Relaxed structures: CaAl2

In CaAl2, every Ca atom was replaced by Sr, Ba or Lu. Each began in the structure of CaAl2, and the atoms and the lattice relaxed within its symmetry.

CaAl2 (Fd-3m), relaxed in PBEsol+D3(BJ) (our DFT code):
{"group": "Fd-3m", "origin": 2, "cell": {"a": 7.832}, "sites": [["Al", "16d", 0, 0, 0.5], ["Ca", "8a", 0.125, 0.125, 0.125]]}

CaAl2 (Fd-3m), relaxed in revTPSS (VASP):
{"group": "Fd-3m", "origin": 2, "cell": {"a": 7.974}, "sites": [["Al", "16d", 0, 0, 0.5], ["Ca", "8a", 0.125, 0.125, 0.125]]}

CaAl2 (Fd-3m), relaxed in rev-vdW-DF2 (CP2K):
{"group": "Fd-3m", "origin": 2, "cell": {"a": 8.004}, "sites": [["Al", "16d", 0, 0, 0.5], ["Ca", "8a", 0.125, 0.125, 0.125]]}

SrAl2 (Fd-3m), relaxed in r2SCAN (our DFT code):
{"group": "Fd-3m", "origin": 2, "cell": {"a": 8.265}, "sites": [["Al", "16d", 0, 0, 0.5], ["Sr", "8a", 0.125, 0.125, 0.125]]}

SrAl2 (Fd-3m), relaxed in PBEsol+D3(BJ) (our DFT code):
{"group": "Fd-3m", "origin": 2, "cell": {"a": 8.076}, "sites": [["Al", "16d", 0, 0, 0.5], ["Sr", "8a", 0.125, 0.125, 0.125]]}

SrAl2 (Fd-3m), relaxed in revTPSS (VASP):
{"group": "Fd-3m", "origin": 2, "cell": {"a": 8.226}, "sites": [["Al", "16d", 0, 0, 0.5], ["Sr", "8a", 0.125, 0.125, 0.125]]}

BaAl2 (Fd-3m), relaxed in r2SCAN (our DFT code):
{"group": "Fd-3m", "origin": 2, "cell": {"a": 8.511}, "sites": [["Al", "16d", 0, 0, 0.5], ["Ba", "8a", 0.125, 0.125, 0.125]]}

BaAl2 (Fd-3m), relaxed in PBEsol+D3(BJ) (our DFT code):
{"group": "Fd-3m", "origin": 2, "cell": {"a": 8.26}, "sites": [["Al", "16d", 0, 0, 0.5], ["Ba", "8a", 0.125, 0.125, 0.125]]}

BaAl2 (Fd-3m), relaxed in revTPSS (VASP):
{"group": "Fd-3m", "origin": 2, "cell": {"a": 8.419}, "sites": [["Al", "16d", 0, 0, 0.5], ["Ba", "8a", 0.125, 0.125, 0.125]]}

LuAl2 (Fd-3m), relaxed in PBEsol+D3(BJ) (our DFT code):
{"group": "Fd-3m", "origin": 2, "cell": {"a": 7.578}, "sites": [["Al", "16d", 0, 0, 0.5], ["Lu", "8a", 0.125, 0.125, 0.125]]}

LuAl2 (Fd-3m), relaxed in revTPSS (VASP):
{"group": "Fd-3m", "origin": 2, "cell": {"a": 7.474}, "sites": [["Al", "16d", 0, 0, 0.5], ["Lu", "8a", 0.125, 0.125, 0.125]]}

LuAl2 (Fd-3m), relaxed in rev-vdW-DF2 (CP2K):
{"group": "Fd-3m", "origin": 2, "cell": {"a": 7.701}, "sites": [["Al", "16d", 0, 0, 0.5], ["Lu", "8a", 0.125, 0.125, 0.125]]}

BaAl2 (Fd-3m), held on the lattice of CaAl2, relaxed in r2SCAN (our DFT code):
{"group": "Fd-3m", "origin": 2, "cell": {"a": 7.985}, "sites": [["Al", "16d", 0, 0, 0.5], ["Ba", "8a", 0.125, 0.125, 0.125]]}

BaAl2 (Fd-3m), held on the lattice of CaAl2, relaxed in PBEsol (VASP):
{"group": "Fd-3m", "origin": 2, "cell": {"a": 7.949}, "sites": [["Al", "16d", 0, 0, 0.5], ["Ba", "8a", 0.125, 0.125, 0.125]]}

BaAl2 (Fd-3m), held on the lattice of CaAl2, relaxed in PBEsol+D3(BJ) (our DFT code):
{"group": "Fd-3m", "origin": 2, "cell": {"a": 7.832}, "sites": [["Al", "16d", 0, 0, 0.5], ["Ba", "8a", 0.125, 0.125, 0.125]]}

BaAl2 (Fd-3m), held on the lattice of CaAl2, relaxed in revTPSS (VASP):
{"group": "Fd-3m", "origin": 2, "cell": {"a": 7.974}, "sites": [["Al", "16d", 0, 0, 0.5], ["Ba", "8a", 0.125, 0.125, 0.125]]}
